Relaxed structures: CaPdZn2Ge

In CaPdZn2Ge, one Zn atom in 10 (5-fold site) was replaced by Al or Au. All runs used one cell of 25 atoms, in which the atoms and the lattice relaxed.

CaPdZn2Ge (C2), relaxed in r2SCAN (VASP):
{"group": "C2", "cell": {"a": 5.98, "b": 10.408, "c": 4.195, "beta": 134.42}, "sites": [["Ca", "2a", 0, 0.9997, 0], ["Ge", "2a", 0, 0.6161, 0], ["Pd", "2b", 0, 0.2407, 0.5], ["Zn", "2a", 0, 0.3791, 0], ["Zn", "2b", 0, 0.7493, 0.5]]}

CaPdZn2Ge (C2), relaxed in PBEsol (VASP):
{"group": "C2", "cell": {"a": 5.83, "b": 10.658, "c": 4.122, "beta": 134.86}, "sites": [["Ca", "2a", 0, 0.9995, 0], ["Ge", "2a", 0, 0.6126, 0], ["Pd", "2b", 0, 0.2423, 0.5], ["Zn", "2a", 0, 0.382, 0], ["Zn", "2b", 0, 0.7485, 0.5]]}

Al substituting for Zn (5-fold site) in CaPdZn2Ge (C2), 1 in 10, relaxed in r2SCAN (VASP):
25
Lattice="6.2398 2.1122 -5.2831 6.2398 2.1122 5.2831 2.089 -6.3632 -5.2831" pbc="T T T"
Zn 6.285 -4.264 -7.913
Pd 8.337 -2.154 -7.821
Ca 6.237 -2.11 -5.282
Ca 10.42 -2.121 -5.271
Zn 4.167 -4.243 -4.038
Zn 4.161 -0.008 -4.038
Zn 8.313 0.015 -4.024
Zn 12.495 -0.041 -4.024
Pd 6.266 -4.228 -2.583
Zn 4.164 -2.126 -2.648
Zn 8.324 -2.057 -2.616
Pd 10.404 -0.013 -2.55
Zn 8.283 2.125 -2.63
Pd 6.231 0.015 -2.538
Ge 2.094 -2.135 -1.213
Ge 6.235 -2.116 -1.213
Ge 10.425 -2.147 -1.234
Ge 10.383 2.121 -1.234
Ge 6.24 2.112 -1.149
Ca 4.149 -0.017 0.012
Ca 8.331 -0.029 0.001
Al 6.24 2.112 1.355
Zn 6.245 -0.081 2.667
Pd 8.302 2.089 2.7
Ca 6.24 2.112 5.252

Al substituting for Zn (5-fold site) in CaPdZn2Ge (C2), 1 in 10, relaxed in PBEsol (VASP):
25
Lattice="6.1673 2.0835 -5.2958 6.1673 2.0835 5.2958 2.0671 -6.2837 -5.2958" pbc="T T T"
Zn 6.227 -4.219 -7.934
Pd 8.23 -2.153 -7.835
Ca 6.168 -2.088 -5.283
Ca 10.295 -2.098 -5.273
Zn 4.094 -4.192 -4.072
Zn 12.354 -0.065 -4.059
Zn 4.141 -0.008 -4.072
Zn 8.216 0.032 -4.059
Zn 4.117 -2.1 -2.664
Pd 6.147 -4.17 -2.584
Zn 8.226 -1.994 -2.629
Pd 10.285 -0.017 -2.564
Zn 8.174 2.102 -2.638
Pd 6.171 0.036 -2.539
Ge 2.072 -2.119 -1.214
Ge 6.163 -2.082 -1.214
Ge 10.306 -2.125 -1.236
Ge 10.263 2.092 -1.236
Ge 6.167 2.084 -1.106
Ca 4.107 -0.018 0.023
Ca 8.234 -0.029 0.013
Al 6.167 2.084 1.402
Zn 6.175 -0.123 2.667
Pd 8.255 2.053 2.711
Ca 6.167 2.084 5.237

Au substituting for Zn (5-fold site) in CaPdZn2Ge (C2), 1 in 10, relaxed in r2SCAN (VASP) (doubtful: the cells may differ in a second way, such as a distortion that only some of them made, so their differences needn't come from the stated change):
25
Lattice="6.3801 2.1063 -5.1433 6.3801 2.1063 5.1433 2.1706 -6.4545 -5.1433" pbc="T T T"
Zn 6.212 -4.125 -7.676
Pd 8.137 -2.111 -7.652
Ge 4.244 -4.197 -6.06
Ca 10.632 -2.291 -5.289
Ca 6.38 2.106 -5.12
Ca 6.431 -2.228 -4.971
Zn 8.751 -0.086 -4.108
Zn 12.56 -0.05 -4.108
Zn 4.112 -4.419 -3.612
Zn 4.439 0.071 -3.612
Zn 8.712 -2.163 -2.595
Zn 4.275 -2.174 -2.533
Pd 6.794 -0.131 -2.509
Zn 8.719 1.883 -2.533
Pd 6.338 -4.611 -2.409
Pd 10.655 -0.068 -2.434
Ge 6.38 2.106 -1.518
Ge 6.464 -2.335 -1.395
Ge 2.087 -2.013 -1.395
Ge 10.687 1.955 -0.916
Ca 4.299 0.049 -0.146
Ca 8.5 -0.014 0.172
Au 6.38 2.106 1.049
Zn 6.219 -0.079 2.548
Pd 8.593 2.369 2.735

Au substituting for Zn (5-fold site) in CaPdZn2Ge (C2), 1 in 10, relaxed in PBEsol (VASP) (doubtful: it relaxed to a cell whose proportions differ from the given one's by over 8%):
25
Lattice="6.2433 2.0324 -5.4388 6.2433 2.0324 5.4388 2.067 -6.0552 -5.4388" pbc="T T T"
Zn 6.127 -4.049 -8.15
Pd 8.331 -1.859 -8.134
Ca 6.266 -2.032 -5.485
Ca 10.373 -2.023 -5.437
Ca 6.243 2.032 -5.328
Zn 4.165 -4.002 -4.166
Zn 4.145 -0.021 -4.166
Zn 8.332 -0.013 -4.112
Zn 12.465 0.055 -4.112
Pd 6.223 -0.131 -2.696
Zn 8.427 2.059 -2.711
Pd 6.184 -4.015 -2.598
Zn 8.289 -2.085 -2.642
Zn 4.155 -2.011 -2.623
Pd 10.398 0.021 -2.633
Ge 6.243 2.032 -1.484
Ge 10.364 -1.995 -1.18
Ge 10.433 2.037 -1.18
Ge 2.079 -1.982 -1.122
Ge 6.231 -2.041 -1.122
Ca 4.18 0.032 0.002
Ca 8.288 0.042 -0.046
Au 6.243 2.032 1.043
Zn 6.264 0.095 2.797
Pd 8.37 2.025 2.841
